Relaxed structures: Pb3SnS4

In Pb3SnS4, every Sn atom was replaced by Zn or Hg. Each began in the structure of Pb3SnS4, and the atoms and the lattice relaxed within its symmetry.

Pb3SnS4 (P4/mmm), relaxed in r2SCAN+SOC (our DFT code):
{"group": "P4/mmm", "cell": {"a": 4.19, "c": 11.848}, "sites": [["Pb", "1a", 0, 0, 0], ["Pb", "2h", 0.5, 0.5, 0.2515], ["S", "1c", 0.5, 0.5, 0], ["S", "1d", 0.5, 0.5, 0.5], ["S", "2g", 0, 0, 0.2551], ["Sn", "1b", 0, 0, 0.5]]}

Pb3SnS4 (P4/mmm), relaxed in HSE06 (our DFT code):
{"group": "P4/mmm", "cell": {"a": 4.196, "c": 11.865}, "sites": [["Pb", "1a", 0, 0, 0], ["Pb", "2h", 0.5, 0.5, 0.2519], ["S", "1c", 0.5, 0.5, 0], ["S", "1d", 0.5, 0.5, 0.5], ["S", "2g", 0, 0, 0.2542], ["Sn", "1b", 0, 0, 0.5]]}

Pb3SnS4 (P4/mmm), relaxed in HISS (our DFT code):
{"group": "P4/mmm", "cell": {"a": 4.184, "c": 11.83}, "sites": [["Pb", "1a", 0, 0, 0], ["Pb", "2h", 0.5, 0.5, 0.2519], ["S", "1c", 0.5, 0.5, 0], ["S", "1d", 0.5, 0.5, 0.5], ["S", "2g", 0, 0, 0.254], ["Sn", "1b", 0, 0, 0.5]]}

Pb3SnS4 (P4/mmm), relaxed in vdW-DF (SIESTA):
{"group": "P4/mmm", "cell": {"a": 4.326, "c": 12.235}, "sites": [["Pb", "1a", 0, 0, 0], ["Pb", "2h", 0.5, 0.5, 0.2514], ["S", "1c", 0.5, 0.5, 0], ["S", "1d", 0.5, 0.5, 0.5], ["S", "2g", 0, 0, 0.2533], ["Sn", "1b", 0, 0, 0.5]]}

Pb3ZnS4 (P4/mmm), unstable to distortion according to a learned potential, relaxed in r2SCAN+SOC (our DFT code):
{"group": "P4/mmm", "cell": {"a": 4.14, "c": 11.492}, "sites": [["Pb", "1a", 0, 0, 0], ["Pb", "2h", 0.5, 0.5, 0.2682], ["S", "1c", 0.5, 0.5, 0], ["S", "1d", 0.5, 0.5, 0.5], ["S", "2g", 0, 0, 0.2917], ["Zn", "1b", 0, 0, 0.5]]}

Pb3ZnS4 (P4/mmm), unstable to distortion according to a learned potential, relaxed in HSE06 (our DFT code):
{"group": "P4/mmm", "cell": {"a": 4.147, "c": 11.51}, "sites": [["Pb", "1a", 0, 0, 0], ["Pb", "2h", 0.5, 0.5, 0.2686], ["S", "1c", 0.5, 0.5, 0], ["S", "1d", 0.5, 0.5, 0.5], ["S", "2g", 0, 0, 0.2901], ["Zn", "1b", 0, 0, 0.5]]}

Pb3ZnS4 (P4/mmm), unstable to distortion according to a learned potential, relaxed in HISS (our DFT code):
{"group": "P4/mmm", "cell": {"a": 4.136, "c": 11.472}, "sites": [["Pb", "1a", 0, 0, 0], ["Pb", "2h", 0.5, 0.5, 0.2697], ["S", "1c", 0.5, 0.5, 0], ["S", "1d", 0.5, 0.5, 0.5], ["S", "2g", 0, 0, 0.2917], ["Zn", "1b", 0, 0, 0.5]]}

Pb3HgS4 (P4/mmm), unstable to distortion according to a learned potential, relaxed in r2SCAN+SOC (our DFT code):
{"group": "P4/mmm", "cell": {"a": 4.178, "c": 11.565}, "sites": [["Hg", "1b", 0, 0, 0.5], ["Pb", "1a", 0, 0, 0], ["Pb", "2h", 0.5, 0.5, 0.2603], ["S", "1c", 0.5, 0.5, 0], ["S", "1d", 0.5, 0.5, 0.5], ["S", "2g", 0, 0, 0.2677]]}

Pb3HgS4 (P4/mmm), unstable to distortion according to a learned potential, relaxed in HSE06 (our DFT code):
{"group": "P4/mmm", "cell": {"a": 4.187, "c": 11.576}, "sites": [["Hg", "1b", 0, 0, 0.5], ["Pb", "1a", 0, 0, 0], ["Pb", "2h", 0.5, 0.5, 0.2611], ["S", "1c", 0.5, 0.5, 0], ["S", "1d", 0.5, 0.5, 0.5], ["S", "2g", 0, 0, 0.2688]]}

Pb3HgS4 (P4/mmm), unstable to distortion according to a learned potential, relaxed in HISS (our DFT code):
{"group": "P4/mmm", "cell": {"a": 4.178, "c": 11.522}, "sites": [["Hg", "1b", 0, 0, 0.5], ["Pb", "1a", 0, 0, 0], ["Pb", "2h", 0.5, 0.5, 0.2623], ["S", "1c", 0.5, 0.5, 0], ["S", "1d", 0.5, 0.5, 0.5], ["S", "2g", 0, 0, 0.2712]]}

Pb3HgS4 (P4/mmm), unstable to distortion according to a learned potential, relaxed in vdW-DF (SIESTA):
{"group": "P4/mmm", "cell": {"a": 4.3, "c": 11.993}, "sites": [["Hg", "1b", 0, 0, 0.5], ["Pb", "1a", 0, 0, 0], ["Pb", "2h", 0.5, 0.5, 0.2585], ["S", "1c", 0.5, 0.5, 0], ["S", "1d", 0.5, 0.5, 0.5], ["S", "2g", 0, 0, 0.2642]]}

Pb3ZnS4 (P4/mmm), held on the lattice of Pb3SnS4, relaxed in r2SCAN (our DFT code):
{"group": "P4/mmm", "cell": {"a": 4.195, "c": 11.903}, "sites": [["Pb", "1a", 0, 0, 0], ["Pb", "2h", 0.5, 0.5, 0.2752], ["S", "1c", 0.5, 0.5, 0], ["S", "1d", 0.5, 0.5, 0.5], ["S", "2g", 0, 0, 0.2995], ["Zn", "1b", 0, 0, 0.5]]}

Pb3ZnS4 (P4/mmm), held on the lattice of Pb3SnS4, relaxed in PBEsol (our DFT code):
{"group": "P4/mmm", "cell": {"a": 4.143, "c": 11.761}, "sites": [["Pb", "1a", 0, 0, 0], ["Pb", "2h", 0.5, 0.5, 0.2715], ["S", "1c", 0.5, 0.5, 0], ["S", "1d", 0.5, 0.5, 0.5], ["S", "2g", 0, 0, 0.2962], ["Zn", "1b", 0, 0, 0.5]]}

Pb3ZnS4 (P4/mmm), held on the lattice of Pb3SnS4, relaxed in r2SCAN+SOC (our DFT code):
{"group": "P4/mmm", "cell": {"a": 4.185, "c": 11.879}, "sites": [["Pb", "1a", 0, 0, 0], ["Pb", "2h", 0.5, 0.5, 0.2752], ["S", "1c", 0.5, 0.5, 0], ["S", "1d", 0.5, 0.5, 0.5], ["S", "2g", 0, 0, 0.3], ["Zn", "1b", 0, 0, 0.5]]}

Pb3ZnS4 (P4/mmm), held on the lattice of Pb3SnS4, relaxed in HSE06 (our DFT code):
{"group": "P4/mmm", "cell": {"a": 4.192, "c": 11.895}, "sites": [["Pb", "1a", 0, 0, 0], ["Pb", "2h", 0.5, 0.5, 0.2759], ["S", "1c", 0.5, 0.5, 0], ["S", "1d", 0.5, 0.5, 0.5], ["S", "2g", 0, 0, 0.2986], ["Zn", "1b", 0, 0, 0.5]]}

Pb3ZnS4 (P4/mmm), held on the lattice of Pb3SnS4, relaxed in HISS (our DFT code):
{"group": "P4/mmm", "cell": {"a": 4.18, "c": 11.858}, "sites": [["Pb", "1a", 0, 0, 0], ["Pb", "2h", 0.5, 0.5, 0.2769], ["S", "1c", 0.5, 0.5, 0], ["S", "1d", 0.5, 0.5, 0.5], ["S", "2g", 0, 0, 0.3002], ["Zn", "1b", 0, 0, 0.5]]}
